Relaxed structures from a DFT study of Mo on Ga's site in Ga2O3 (C2/m)

They can include metastable forms and reference structures, such as a clean host or a free molecule. Learned potentials proposed many of the starting structures, and made any amorphous part.

A periodic cell (Ga31MoO48, charge +3), relaxed in r2SCAN:
80
Lattice="7.5168 1.5199 -5.6385 -6.1282 7.5993 -0.0024 4.7396 7.5993 5.6432" pbc="T T T"
O 3.441 6.091 -5.315
Ga 5.174 3.057 -4.621
Ga 5.333 6.082 -4.606
O 7.298 3.045 -4.224
O 1.171 7.614 -4.228
Ga 2.208 5.964 -3.957
Mo 2.066 9.128 -3.975
O 4.94 7.611 -3.455
O 5.047 1.532 -3.439
O 4.962 4.554 -3.447
O 2.587 3.069 -2.264
O 2.622 9.124 -2.307
O 2.573 6.096 -2.19
O 8.716 7.602 -2.175
O 2.573 12.158 -2.176
Ga 5.428 4.552 -1.663
Ga -0.678 6.086 -1.651
Ga 5.42 7.592 -1.668
Ga 5.416 10.652 -1.678
Ga -0.708 9.119 -1.629
O 0.298 4.553 -1.378
O 6.416 6.075 -1.371
O 0.343 7.617 -1.417
O 6.407 9.124 -1.408
O 0.336 10.627 -1.429
O 6.422 12.167 -1.405
Ga 2.216 1.586 -1.153
Ga 2.208 4.549 -1.057
Ga 8.299 9.125 -1.066
Ga 8.313 6.102 -1.027
Ga 2.183 7.513 -0.916
Ga 2.182 10.737 -0.916
O 4.09 4.535 -0.358
O -2.053 6.119 -0.363
O 4.067 7.607 -0.371
O -2.074 9.074 -0.364
O 4.073 10.646 -0.369
O 10.226 9.124 -0.315
O 4.083 13.716 -0.32
O 2.037 3.015 0.325
O 2.031 9.131 0.294
O 8.109 10.633 0.327
O 2.037 6.039 0.371
O 8.1 7.62 0.36
O 2.032 12.2 0.382
O -4.149 7.594 0.462
Ga 3.921 9.122 1.032
Ga -2.201 10.629 1.044
Ga 3.785 15.204 1.025
Ga 3.917 6.052 1.063
Ga -2.081 7.593 1.061
Ga 3.923 12.187 1.078
O -0.223 7.612 1.344
O -0.293 10.615 1.329
O -0.283 4.584 1.383
O 5.799 6.061 1.41
O 5.798 9.102 1.386
O 5.829 12.173 1.356
Ga 6.77 10.621 1.625
Ga 0.819 3.173 1.697
Ga 0.73 6.093 1.703
Ga 6.774 7.584 1.671
Ga 0.745 9.139 1.674
Ga 0.665 12.144 1.651
O 3.525 4.534 2.215
O 3.531 7.596 2.188
O -2.597 9.092 2.179
O 3.569 10.64 2.197
O 3.589 13.725 2.217
O 1.213 9.114 3.436
O 1.214 12.119 3.4
O 1.141 15.198 3.456
Ga 4.011 7.597 3.954
Ga 4.032 10.63 3.977
Ga -2.108 12.166 3.988
O 5.033 9.104 4.326
O -1.093 13.688 4.322
Ga 0.841 13.61 4.491
Ga 0.807 10.624 4.565
O 2.705 10.62 5.306

A periodic cell (Ga31MoO48, charge +1, atomic moments summing to 1.9 μB), relaxed in r2SCAN:
80
Lattice="7.5168 1.5199 -5.6385 -6.1282 7.5993 -0.0024 4.7396 7.5993 5.6432" pbc="T T T"
O 3.414 6.071 -5.309
Ga 5.299 3.032 -4.606
Ga 5.286 6.071 -4.615
O 7.26 2.993 -4.227
O 1.15 7.698 -4.235
Ga 8.211 4.594 -3.966
Ga 2.098 6.101 -3.975
Mo 2.392 9.167 -3.886
O 4.794 7.65 -3.472
O 4.948 1.533 -3.435
O 4.966 4.553 -3.444
O 2.579 3.054 -2.233
O 2.552 6.104 -2.193
O 8.708 7.602 -2.193
O 2.55 12.164 -2.19
O 2.618 9.127 -2.033
Ga 5.419 4.569 -1.662
Ga -0.66 6.081 -1.672
Ga 5.37 7.602 -1.692
Ga -0.677 9.139 -1.676
Ga 5.37 10.624 -1.692
O 0.309 4.552 -1.37
O 6.403 6.104 -1.406
O 0.308 7.618 -1.354
O 6.392 9.114 -1.429
O 0.313 10.658 -1.37
O 6.402 12.125 -1.427
Ga 2.229 1.526 -1.136
Ga 2.209 4.557 -1.059
Ga 8.322 6.098 -1.037
Ga 8.308 9.114 -1.044
Ga 2.187 7.564 -0.94
Ga 2.191 10.699 -0.937
O 4.081 4.554 -0.357
O -2.007 6.055 -0.376
O -2.018 9.133 -0.371
O 4.086 7.591 -0.328
O 10.223 9.121 -0.341
O 4.089 10.667 -0.329
O 4.099 13.696 -0.341
O -4.01 7.581 0.192
O 2.011 3.032 0.34
O 8.157 7.606 0.337
O 8.151 10.634 0.343
O 2.026 6.066 0.375
O 2.027 9.131 0.406
O 2.024 12.186 0.382
Ga -2.126 7.589 0.948
Ga -2.251 10.628 1.035
Ga 3.927 15.23 1.034
Ga 3.922 6.07 1.063
Ga 3.924 9.126 1.072
Ga 3.941 12.183 1.061
O -0.329 4.577 1.395
O 5.82 6.061 1.371
O -0.293 7.593 1.396
O 5.829 9.125 1.362
O -0.344 10.606 1.386
O 5.848 12.188 1.363
Ga 6.81 7.593 1.622
Ga 6.815 10.65 1.643
Ga 0.706 6.07 1.689
Ga 0.697 9.119 1.699
Ga 0.659 12.131 1.66
O 3.539 4.541 2.204
O 3.568 7.594 2.216
O -2.75 9.039 2.17
O 3.583 10.659 2.214
O 3.62 13.716 2.2
O 1.186 12.118 3.417
O 1.199 15.185 3.374
O 1.188 9.107 3.454
Ga 4.044 7.585 3.988
Ga 4.044 10.631 3.988
Ga -2.1 12.143 3.974
O 5.047 9.108 4.275
O -1.086 13.657 4.262
Ga 0.839 13.65 4.51
Ga 0.796 10.617 4.598
O 2.712 10.62 5.299

A periodic cell (Ga31MoO48, atomic moments summing to 1 μB), relaxed in r2SCAN:
80
Lattice="7.5168 1.5199 -5.6385 -6.1282 7.5993 -0.0024 4.7396 7.5993 5.6432" pbc="T T T"
O 3.416 6.083 -5.314
Ga 5.292 3.018 -4.597
Ga 5.297 6.06 -4.614
O 7.174 2.955 -4.246
O 1.073 7.734 -4.25
Ga 8.2 4.46 -3.97
Ga 2.089 6.223 -3.978
Mo 2.495 9.185 -3.852
O 4.834 7.649 -3.475
O 4.862 1.528 -3.428
O 4.932 4.558 -3.44
O 2.574 3.057 -2.231
O 2.55 6.109 -2.186
O 8.694 7.595 -2.206
O 2.549 12.159 -2.184
O 2.64 9.125 -1.978
Ga 5.417 4.565 -1.671
Ga -0.654 6.083 -1.687
Ga 5.371 7.598 -1.69
Ga -0.673 9.138 -1.703
Ga 5.368 10.622 -1.69
O 0.311 4.555 -1.371
O 6.401 6.099 -1.404
O 0.307 7.619 -1.352
O 6.39 9.113 -1.423
O 0.311 10.656 -1.367
O 6.396 12.125 -1.427
Ga 2.236 1.521 -1.132
Ga 2.211 4.56 -1.061
Ga 8.307 9.112 -1.054
Ga 8.322 6.091 -1.045
Ga 2.193 7.568 -0.944
Ga 2.197 10.694 -0.939
O 4.089 4.558 -0.354
O -1.985 6.041 -0.38
O -1.998 9.14 -0.375
O 10.189 9.121 -0.368
O 4.102 7.588 -0.312
O 4.104 10.675 -0.313
O 4.087 13.687 -0.349
O -3.978 7.575 0.156
O 2.018 3.032 0.331
O 8.153 7.599 0.324
O 8.143 10.643 0.338
O 2.032 6.068 0.379
O 2.033 9.131 0.432
O 2.025 12.179 0.385
Ga -2.117 7.582 0.928
Ga -2.253 10.626 1.029
Ga 3.932 15.239 1.04
Ga 3.926 6.074 1.07
Ga 3.93 9.13 1.082
Ga 3.956 12.192 1.064
O -0.311 4.509 1.397
O 5.827 6.069 1.369
O -0.284 7.568 1.393
O 5.839 9.151 1.365
O -0.345 10.606 1.39
O 5.864 12.246 1.377
Ga 6.815 7.61 1.615
Ga 6.815 10.697 1.644
Ga 0.694 6.019 1.675
Ga 0.686 9.106 1.696
Ga 0.66 12.134 1.658
O 3.547 4.54 2.204
O 3.585 7.598 2.23
O -2.726 9.029 2.167
O 3.598 10.667 2.222
O 3.583 13.709 2.2
O 1.177 12.122 3.417
O 1.198 15.184 3.361
O 1.17 9.114 3.45
Ga 4.048 7.589 4.012
Ga 4.045 10.635 4
Ga -2.105 12.145 3.979
O 5.051 9.114 4.27
O -1.086 13.655 4.253
Ga 0.841 13.656 4.52
Ga 0.791 10.625 4.605
O 2.699 10.627 5.291

A periodic cell (Ga31MoO48, charge +2, atomic moments summing to 0.9 μB), relaxed in r2SCAN:
80
Lattice="7.5168 1.5199 -5.6385 -6.1282 7.5993 -0.0024 4.7396 7.5993 5.6432" pbc="T T T"
O 3.426 6.072 -5.314
Ga 5.276 3.033 -4.611
Ga 5.301 6.071 -4.615
O 7.322 2.981 -4.211
O 1.208 7.695 -4.215
Ga 2.143 6.046 -3.963
Mo 2.344 9.142 -3.902
O 4.811 7.641 -3.47
O 4.987 1.532 -3.432
O 4.986 4.548 -3.447
O 2.588 3.067 -2.245
O 2.556 6.107 -2.184
O 8.718 7.604 -2.18
O 2.551 12.167 -2.177
O 2.59 9.131 -2.119
Ga 5.42 4.569 -1.66
Ga -0.667 6.083 -1.66
Ga 5.378 7.603 -1.688
Ga -0.685 9.133 -1.656
Ga 5.379 10.63 -1.689
O 0.305 4.554 -1.369
O 6.404 6.103 -1.395
O 0.318 7.617 -1.364
O 6.395 9.117 -1.429
O 0.316 10.652 -1.381
O 6.41 12.13 -1.425
Ga 2.226 1.555 -1.156
Ga 2.208 4.557 -1.053
Ga 8.317 6.107 -1.028
Ga 8.307 9.118 -1.046
Ga 2.176 7.544 -0.91
Ga 2.176 10.726 -0.912
O 4.083 4.551 -0.354
O -2.032 6.082 -0.372
O -2.046 9.106 -0.368
O 4.069 7.605 -0.347
O 10.238 9.12 -0.327
O 4.072 10.658 -0.348
O 4.101 13.706 -0.328
O 2.018 3.028 0.334
O -4.071 7.587 0.271
O 8.146 7.613 0.349
O 8.149 10.631 0.339
O 2.028 6.057 0.383
O 2.024 9.135 0.369
O 2.025 12.2 0.391
Ga -2.109 7.589 0.987
Ga -2.242 10.627 1.041
Ga 3.89 15.228 1.03
Ga 3.921 6.064 1.066
Ga 3.927 9.127 1.061
Ga 3.938 12.189 1.068
O -0.317 4.584 1.395
O 5.813 6.063 1.385
O -0.272 7.6 1.389
O 5.824 9.12 1.366
O -0.336 10.603 1.372
O 5.847 12.181 1.354
Ga 6.801 7.591 1.635
Ga 6.809 10.64 1.634
Ga 0.734 3.111 1.685
Ga 0.714 6.079 1.705
Ga 0.713 9.125 1.698
Ga 0.652 12.132 1.658
O 3.535 4.537 2.209
O 3.563 7.596 2.208
O -2.731 9.046 2.173
O 3.582 10.656 2.205
O 3.635 13.728 2.206
O 1.202 12.108 3.409
O 1.176 15.188 3.404
O 1.206 9.106 3.451
Ga 4.043 7.586 3.978
Ga 4.043 10.631 3.98
Ga -2.102 12.144 3.979
O 5.047 9.109 4.291
O -1.084 13.659 4.288
Ga 0.841 13.625 4.489
Ga 0.802 10.611 4.59
O 2.721 10.615 5.304

A periodic cell (Ga31MoO48, charge +3), relaxed in r2SCAN:
80
Lattice="7.5168 1.5199 -5.6385 -6.1282 7.5993 -0.0024 4.7396 7.5993 5.6432" pbc="T T T"
O 3.473 6.147 -5.282
Ga 5.332 5.954 -4.661
Ga 5.279 3.006 -4.611
O 7.188 3.051 -4.285
O 1.062 7.583 -4.271
Ga 8.205 4.552 -3.983
Ga 2.085 6.077 -4.001
Ga 1.975 9.117 -3.944
O 4.928 4.542 -3.456
O 4.914 1.501 -3.44
O 5.027 7.685 -3.408
O 2.598 3.057 -2.205
O 2.6 6.109 -2.235
O 8.678 7.593 -2.208
O 2.591 9.126 -2.222
O 2.587 12.141 -2.226
Ga 5.419 4.533 -1.691
Ga -0.663 6.077 -1.696
Ga -0.687 9.098 -1.698
Ga 5.485 7.577 -1.495
Ga 5.479 10.656 -1.489
O 0.306 4.555 -1.359
O 6.435 6.047 -1.429
O 6.447 9.117 -1.422
O 0.281 10.619 -1.376
O 6.432 12.189 -1.406
O 0.305 7.595 -1.346
Ga 2.174 1.564 -1.098
Ga 2.219 4.595 -1.09
Ga 2.219 7.609 -1.067
Ga 2.198 10.64 -1.053
Ga 8.339 6.056 -1.045
Ga 8.353 9.107 -1.033
O 4.092 4.583 -0.375
O -2.01 6.159 -0.328
O 4.086 7.61 -0.331
O -2.017 9.029 -0.324
O 10.21 9.11 -0.347
O 4.079 10.632 -0.33
O 4.075 13.667 -0.347
O 2.042 6.079 0.33
O 8.139 7.59 0.344
O 2.034 9.112 0.332
O 8.146 10.652 0.328
O 2.017 12.143 0.337
O 2.082 2.975 0.379
O -4.06 7.6 0.458
Ga -2.192 10.772 0.991
Ga 3.893 15.179 1.034
Ga 3.923 6.109 1.062
Mo -2.212 7.599 1.12
Ga 3.919 9.127 1.078
Ga 3.898 12.159 1.061
O -0.318 7.592 1.345
O -0.317 4.57 1.359
O 5.827 6.094 1.377
O 5.84 9.122 1.371
O -0.337 10.625 1.378
O 5.828 12.159 1.362
Ga 0.689 12.166 1.641
Ga 0.778 6.027 1.663
Ga 6.842 7.605 1.69
Ga 0.763 9.17 1.651
Ga 6.837 10.647 1.665
O 3.533 4.581 2.207
O 3.528 7.608 2.213
O -2.49 9.023 2.237
O 3.535 10.639 2.209
O 3.524 13.675 2.212
O 1.154 9.092 3.416
O 1.185 12.144 3.415
O 1.161 15.201 3.487
Ga 4.02 7.605 3.98
Ga 4.05 10.637 3.962
Ga -2.123 12.179 3.981
O 5.034 9.115 4.28
O -1.106 13.687 4.283
Ga 0.782 13.634 4.529
Ga 0.827 10.621 4.558
O 2.698 10.623 5.253

A periodic cell (Ga31MoO48, charge +1, atomic moments summing to 1.9 μB), relaxed in r2SCAN:
80
Lattice="7.5168 1.5199 -5.6385 -6.1282 7.5993 -0.0024 4.7396 7.5993 5.6432" pbc="T T T"
O 3.427 6.089 -5.287
Ga 5.3 3.027 -4.602
Ga 5.311 6.024 -4.602
O 7.21 3.043 -4.277
O 1.078 7.589 -4.272
Ga 8.214 4.556 -3.978
Ga 2.082 6.073 -3.988
Ga 2.042 9.115 -3.977
O 4.937 1.51 -3.445
O 4.943 4.54 -3.434
O 4.967 7.562 -3.388
O 2.577 3.05 -2.213
O 2.565 6.086 -2.216
O 8.693 7.598 -2.194
O 2.572 9.114 -2.22
O 2.573 12.153 -2.211
Ga 5.429 4.545 -1.664
Ga -0.689 6.061 -1.689
Ga -0.695 9.118 -1.689
Ga 5.448 7.581 -1.595
Ga 5.442 10.656 -1.601
O 0.302 4.548 -1.375
O 6.432 6.058 -1.369
O 0.282 7.592 -1.36
O 6.43 9.12 -1.401
O 0.301 10.628 -1.384
O 6.429 12.178 -1.371
Ga 2.186 1.546 -1.075
Ga 2.212 4.568 -1.058
Ga 2.204 7.599 -1.058
Ga 2.209 10.636 -1.055
Ga 8.337 6.069 -1.038
Ga 8.334 9.117 -1.033
O 4.096 4.572 -0.356
O -2.03 6.026 -0.365
O -2.03 9.161 -0.362
O 4.086 13.674 -0.351
O 4.089 7.602 -0.342
O 10.216 9.116 -0.35
O 4.089 10.633 -0.34
O 2.042 6.078 0.337
O -4.115 7.597 0.345
O 2.041 9.118 0.335
O 8.154 10.64 0.349
O 2.03 12.15 0.347
O 2.038 3.03 0.353
O 8.156 7.598 0.353
Ga 3.93 6.094 1.045
Mo -2.174 7.595 1.042
Ga -2.205 10.694 1.035
Ga 3.91 12.152 1.049
Ga 3.913 15.19 1.035
Ga 3.927 9.121 1.055
O -0.299 4.563 1.38
O 5.832 6.091 1.389
O -0.235 7.602 1.365
O 5.836 9.117 1.376
O -0.301 10.642 1.377
O 5.82 12.156 1.375
Ga 0.762 6.04 1.672
Ga 6.843 7.604 1.679
Ga 0.76 9.167 1.668
Ga 6.826 10.643 1.662
Ga 0.701 12.168 1.655
O 3.545 4.58 2.205
O 3.542 7.603 2.203
O -2.556 9.16 2.249
O 3.545 10.633 2.208
O 3.544 13.674 2.199
O 1.175 9.113 3.44
O 1.18 12.147 3.428
O 1.186 15.199 3.456
Ga 4.023 7.6 3.973
Ga 4.034 10.634 3.976
Ga -2.105 12.166 3.976
O 5.031 9.114 4.26
O -1.103 13.682 4.264
Ga 0.816 10.635 4.593
Ga 0.795 13.652 4.564
O 2.7 10.626 5.285

A periodic cell (Ga31MoO48, charge -1), relaxed in r2SCAN:
80
Lattice="7.5168 1.5199 -5.6385 -6.1282 7.5993 -0.0024 4.7396 7.5993 5.6432" pbc="T T T"
O 3.394 6.05 -5.293
Ga 5.302 3.011 -4.591
Ga 5.304 6.013 -4.589
O 7.216 3.027 -4.261
O 1.074 7.592 -4.259
Ga 8.22 4.547 -3.966
Ga 2.082 6.075 -3.975
Ga 2.072 9.105 -3.965
O 4.931 1.504 -3.433
O 4.936 4.512 -3.426
O 4.919 7.482 -3.404
O 2.558 3.061 -2.21
O 2.548 6.086 -2.198
O 8.687 7.597 -2.185
O 2.568 9.112 -2.198
O 2.57 12.153 -2.196
Ga 5.423 4.55 -1.656
Ga -0.734 6.07 -1.659
Ga -0.725 9.125 -1.661
Ga 5.41 7.585 -1.646
Ga 5.413 10.652 -1.645
O 0.285 4.561 -1.377
O 6.422 6.069 -1.355
O 0.266 7.595 -1.372
O 6.407 9.116 -1.39
O 0.302 10.633 -1.384
O 6.418 12.17 -1.361
Ga 2.205 1.552 -1.053
Ga 2.193 4.572 -1.044
Ga 8.327 6.072 -1.033
Ga 2.185 7.599 -1.04
Ga 8.315 9.114 -1.032
Ga 2.203 10.637 -1.044
O -2.048 9.264 -0.356
O 4.089 4.598 -0.344
O -2.052 5.937 -0.343
O 4.084 7.609 -0.336
O 10.213 9.11 -0.342
O 4.088 10.636 -0.331
O 4.085 13.677 -0.342
O 2.007 3.059 0.342
O 2.026 6.087 0.348
O -4.114 7.594 0.339
O 2.033 9.127 0.346
O 8.152 7.599 0.36
O 8.146 10.625 0.354
O 2.029 12.158 0.351
Ga 3.925 6.109 1.046
Ga -2.211 10.703 1.046
Mo -2.181 7.594 1.051
Ga 3.922 9.127 1.055
Ga 3.907 12.154 1.059
Ga 3.91 15.187 1.05
O -0.293 4.548 1.401
O 5.83 6.103 1.401
O -0.236 7.616 1.363
O 5.827 9.121 1.389
O -0.291 10.661 1.383
O 5.808 12.16 1.391
Ga 0.733 6.05 1.68
Ga 6.842 7.614 1.693
Ga 0.741 9.169 1.681
Ga 6.818 10.648 1.664
Ga 0.702 12.179 1.664
O 3.536 4.607 2.208
O 3.538 7.616 2.212
O -2.585 9.234 2.234
O 3.538 10.635 2.219
O 3.53 13.674 2.211
O 1.177 12.145 3.434
O 1.172 9.114 3.453
O 1.203 15.204 3.466
Ga 4.027 7.601 3.983
Ga 4.031 10.636 3.99
Ga -2.105 12.163 3.978
O 5.039 9.118 4.262
O -1.099 13.681 4.261
Ga 0.802 10.633 4.603
Ga 0.804 13.65 4.589
O 2.698 10.6 5.3

A periodic cell (Ga31MoO48, charge -1, atomic moments summing to 2 μB), relaxed in r2SCAN:
80
Lattice="7.5168 1.5199 -5.6385 -6.1282 7.5993 -0.0024 4.7396 7.5993 5.6432" pbc="T T T"
O 3.412 6.069 -5.294
Ga 5.302 3.025 -4.594
Ga 5.313 6.031 -4.592
O 7.207 3.048 -4.26
O 1.072 7.587 -4.256
Ga 8.228 4.557 -3.975
Ga 2.088 6.075 -3.982
Ga 2.055 9.115 -3.977
O 4.939 1.509 -3.44
O 4.936 4.532 -3.429
O 4.925 7.491 -3.391
O 2.562 3.051 -2.218
O 2.554 6.081 -2.207
O 8.732 7.586 -2.178
O 2.569 9.111 -2.214
O 2.575 12.157 -2.203
Ga 5.433 4.549 -1.663
Ga -0.701 6.064 -1.679
Ga -0.699 9.122 -1.677
Ga 5.437 7.579 -1.639
Ga 5.438 10.65 -1.642
O 0.299 4.549 -1.383
O 6.438 6.062 -1.36
O 0.28 7.593 -1.357
O 6.43 9.114 -1.392
O 0.311 10.633 -1.387
O 6.432 12.171 -1.367
Ga 2.188 1.538 -1.069
Ga 2.207 4.563 -1.052
Ga 2.217 10.635 -1.055
Ga 8.341 6.071 -1.034
Ga 2.201 7.597 -1.048
Ga 8.339 9.117 -1.044
O 4.101 4.577 -0.355
O -2.046 5.981 -0.389
O -2.046 9.215 -0.393
O 4.096 7.601 -0.347
O 10.224 9.114 -0.339
O 4.1 10.636 -0.346
O 4.096 13.67 -0.343
O 2.026 3.05 0.339
O 2.047 6.074 0.338
O -4.195 7.599 0.298
O 2.049 9.127 0.335
O 2.035 12.153 0.345
O 8.161 7.598 0.351
O 8.156 10.632 0.35
Ga 3.931 6.094 1.039
Mo -2.202 7.6 0.999
Ga 3.93 9.123 1.042
Ga -2.201 10.686 1.034
Ga 3.915 12.153 1.045
Ga 3.913 15.19 1.043
O -0.289 4.56 1.389
O 5.833 6.088 1.387
O -0.171 7.602 1.449
O 5.833 9.116 1.376
O -0.288 10.641 1.375
O 5.818 12.158 1.379
Ga 0.762 6.051 1.685
Ga 6.845 7.603 1.672
Ga 0.764 9.153 1.684
Ga 6.824 10.643 1.657
Ga 0.707 12.165 1.656
O 3.552 4.585 2.2
O 3.545 7.606 2.198
O -2.591 9.228 2.244
O 3.548 10.637 2.202
O 3.542 13.673 2.2
O 1.175 12.148 3.429
O 1.193 15.198 3.441
O 1.213 9.129 3.459
Ga 4.021 7.6 3.973
Ga 4.023 10.639 3.976
Ga -2.104 12.157 3.972
O 5.026 9.12 4.245
O -1.105 13.677 4.249
Ga 0.817 10.639 4.603
Ga 0.797 13.662 4.576
O 2.706 10.624 5.3

A periodic cell (Ga31MoO48, atomic moments summing to 2.8 μB), relaxed in r2SCAN:
80
Lattice="7.5168 1.5199 -5.6385 -6.1282 7.5993 -0.0024 4.7396 7.5993 5.6432" pbc="T T T"
O 3.413 6.068 -5.289
Ga 5.305 3.026 -4.596
Ga 5.316 6.033 -4.592
O 7.21 3.047 -4.262
O 1.074 7.586 -4.261
Ga 8.226 4.557 -3.974
Ga 2.087 6.076 -3.981
Ga 2.052 9.114 -3.978
O 4.945 1.509 -3.441
O 4.941 4.531 -3.43
O 4.927 7.489 -3.39
O 2.557 3.051 -2.217
O 2.548 6.081 -2.206
O 8.725 7.586 -2.177
O 2.563 9.11 -2.214
O 2.57 12.157 -2.202
Ga 5.434 4.548 -1.663
Ga -0.7 6.063 -1.679
Ga -0.698 9.123 -1.677
Ga 5.438 7.578 -1.64
Ga 5.44 10.65 -1.641
O 0.297 4.55 -1.38
O 6.436 6.061 -1.355
O 0.277 7.594 -1.362
O 6.427 9.114 -1.393
O 0.31 10.633 -1.385
O 6.43 12.171 -1.362
Ga 2.185 1.538 -1.067
Ga 2.216 10.634 -1.054
Ga 2.205 4.564 -1.05
Ga 8.338 6.07 -1.033
Ga 2.198 7.596 -1.046
Ga 8.335 9.117 -1.043
O 4.101 4.576 -0.358
O -2.049 5.98 -0.394
O -2.049 9.215 -0.398
O 4.095 7.602 -0.349
O 10.222 9.115 -0.346
O 4.1 10.637 -0.348
O 4.094 13.67 -0.348
O 2.028 3.049 0.344
O 2.051 6.073 0.342
O -4.196 7.599 0.301
O 2.053 9.129 0.339
O 8.162 7.599 0.356
O 8.157 10.631 0.355
O 2.037 12.153 0.351
Ga 3.933 6.095 1.039
Mo -2.199 7.599 1
Ga 3.932 9.123 1.042
Ga -2.198 10.685 1.033
Ga 3.918 12.153 1.045
Ga 3.915 15.19 1.042
O -0.285 4.56 1.388
O 5.837 6.089 1.384
O -0.165 7.602 1.436
O 5.837 9.117 1.372
O -0.283 10.641 1.374
O 5.822 12.159 1.377
Ga 0.76 6.053 1.686
Ga 6.842 7.604 1.672
Ga 0.762 9.151 1.684
Ga 6.823 10.644 1.658
Ga 0.704 12.165 1.656
O 3.557 4.586 2.2
O 3.553 7.607 2.199
O -2.588 9.23 2.246
O 3.554 10.637 2.203
O 3.548 13.673 2.199
O 1.17 12.148 3.429
O 1.188 15.198 3.44
O 1.206 9.129 3.46
Ga 4.025 7.599 3.973
Ga 4.026 10.64 3.977
Ga -2.102 12.155 3.971
O 5.023 9.121 4.247
O -1.108 13.676 4.251
Ga 0.815 10.64 4.604
Ga 0.795 13.66 4.577
O 2.704 10.624 5.295

A periodic cell (Ga31MoO48, charge +2, atomic moments summing to 0.9 μB), relaxed in r2SCAN:
80
Lattice="7.5168 1.5199 -5.6385 -6.1282 7.5993 -0.0024 4.7396 7.5993 5.6432" pbc="T T T"
O 3.439 6.11 -5.29
Ga 5.287 3.017 -4.607
Ga 5.324 5.992 -4.634
O 7.2 3.042 -4.282
O 1.07 7.587 -4.273
Ga 8.209 4.551 -3.979
Ga 2.081 6.073 -3.995
Ga 2.003 9.113 -3.949
O 4.924 1.506 -3.442
O 4.939 4.542 -3.446
O 5.02 7.602 -3.413
O 2.59 3.061 -2.215
O 2.581 6.099 -2.225
O 8.677 7.601 -2.204
O 2.589 9.12 -2.216
O 2.584 12.144 -2.218
Ga 5.424 4.541 -1.676
Ga -0.684 6.067 -1.69
Ga -0.699 9.112 -1.69
Ga 5.454 7.581 -1.564
Ga 5.446 10.655 -1.561
O 0.303 4.552 -1.371
O 6.432 6.056 -1.398
O 0.286 7.595 -1.355
O 6.431 9.119 -1.42
O 0.293 10.624 -1.384
O 6.425 12.181 -1.389
Ga 2.188 1.571 -1.088
Ga 2.213 4.582 -1.07
Ga 2.208 7.603 -1.06
Ga 8.336 6.064 -1.042
Ga 8.335 9.111 -1.03
Ga 2.203 10.64 -1.05
O 4.093 4.579 -0.362
O 10.211 9.113 -0.351
O 4.08 13.674 -0.351
O -2.021 6.059 -0.336
O 4.087 7.605 -0.338
O -2.024 9.136 -0.332
O 4.083 10.629 -0.333
O 2.037 6.085 0.336
O 2.034 9.11 0.335
O 8.148 10.644 0.337
O 2.027 12.149 0.341
O 2.049 3.011 0.361
O -4.059 7.599 0.433
O 8.147 7.595 0.351
Ga -2.199 10.724 1.017
Ga 3.902 15.186 1.033
Ga 3.93 6.101 1.052
Mo -2.19 7.598 1.079
Ga 3.925 9.121 1.067
Ga 3.904 12.155 1.055
O -0.301 7.597 1.327
O -0.3 4.561 1.369
O 5.834 6.095 1.389
O 5.841 9.117 1.378
O -0.309 10.641 1.376
O 5.819 12.159 1.369
Ga 0.7 12.17 1.648
Ga 0.769 6.027 1.667
Ga 6.847 7.605 1.693
Ga 0.761 9.176 1.658
Ga 6.827 10.647 1.659
O 3.542 4.582 2.205
O 3.54 7.604 2.21
O -2.499 9.111 2.229
O 3.543 10.633 2.211
O 3.531 13.676 2.205
O 1.154 9.096 3.424
O 1.188 12.14 3.42
O 1.179 15.202 3.487
Ga 4.024 7.602 3.979
Ga 4.044 10.632 3.973
Ga -2.11 12.174 3.979
O 5.04 9.112 4.277
O -1.098 13.687 4.279
Ga 0.795 13.63 4.544
Ga 0.816 10.625 4.575
O 2.697 10.619 5.269

A periodic cell (Ga31MoO48, charge +3), relaxed in r2SCAN:
80
Lattice="7.5168 1.5199 -5.6385 -6.1282 7.5993 -0.0024 4.7396 7.5993 5.6432" pbc="T T T"
O 3.424 6.083 -5.32
Ga 5.192 3.094 -4.638
Ga 5.316 6.095 -4.603
O 7.242 3.147 -4.296
O 1.109 7.506 -4.297
Ga 2.192 5.951 -3.962
Mo 1.835 9.125 -3.998
O 5.348 1.533 -3.46
O 4.926 4.572 -3.446
O 4.929 7.615 -3.446
O 2.467 9.124 -2.364
O 2.588 3.054 -2.273
O 2.547 6.085 -2.19
O 8.689 7.607 -2.167
O 2.541 12.162 -2.181
Ga 5.398 4.573 -1.666
Ga 5.403 7.609 -1.664
Ga 5.399 10.655 -1.677
Ga -0.722 6.075 -1.644
Ga -0.703 9.118 -1.593
O 0.27 4.546 -1.387
O 6.394 6.09 -1.357
O 0.306 7.591 -1.381
O 6.394 9.133 -1.385
O 0.296 10.652 -1.389
O 6.405 12.167 -1.391
Ga 2.183 1.589 -1.148
Ga 2.184 4.541 -1.061
Ga 8.291 9.129 -1.053
Ga 8.29 6.103 -1.03
Ga 2.152 7.5 -0.921
Ga 2.151 10.745 -0.925
O 4.066 4.541 -0.356
O -2.1 6.131 -0.352
O 4.033 7.616 -0.39
O -2.107 9.061 -0.368
O 4.039 10.635 -0.388
O 10.228 9.124 -0.334
O 4.054 13.698 -0.333
O 2.027 3.018 0.311
O 1.996 9.131 0.28
O 2.011 6.035 0.373
O 8.106 7.641 0.396
O 8.118 10.615 0.355
O 2.009 12.203 0.38
O -4.297 7.592 0.538
Ga 3.889 9.117 1.011
Ga -2.217 10.63 1.043
Ga 3.803 15.169 1.012
Ga 3.89 6.046 1.055
Ga -2.13 7.594 1.078
Ga 3.896 12.179 1.079
O -0.317 10.619 1.343
O -0.301 4.593 1.38
O 5.774 6.063 1.405
O -0.26 7.618 1.359
O 5.769 9.095 1.385
O 5.804 12.156 1.356
Ga 6.746 10.612 1.621
Ga 0.646 12.148 1.649
Ga 0.81 3.179 1.687
Ga 0.702 6.103 1.707
Ga 6.751 7.582 1.68
Ga 0.72 9.138 1.675
O 3.496 4.53 2.213
O 3.494 7.594 2.166
O -2.607 9.099 2.181
O 3.532 10.63 2.182
O 3.545 13.71 2.224
O 1.192 9.115 3.439
O 1.191 12.126 3.397
O 1.121 15.2 3.468
Ga 3.991 7.596 3.922
Ga 4.001 10.626 3.959
Ga -2.13 12.161 3.982
O 5.01 9.105 4.291
O -1.118 13.686 4.292
Ga 0.803 13.604 4.503
Ga 0.793 10.631 4.559
O 2.679 10.638 5.291
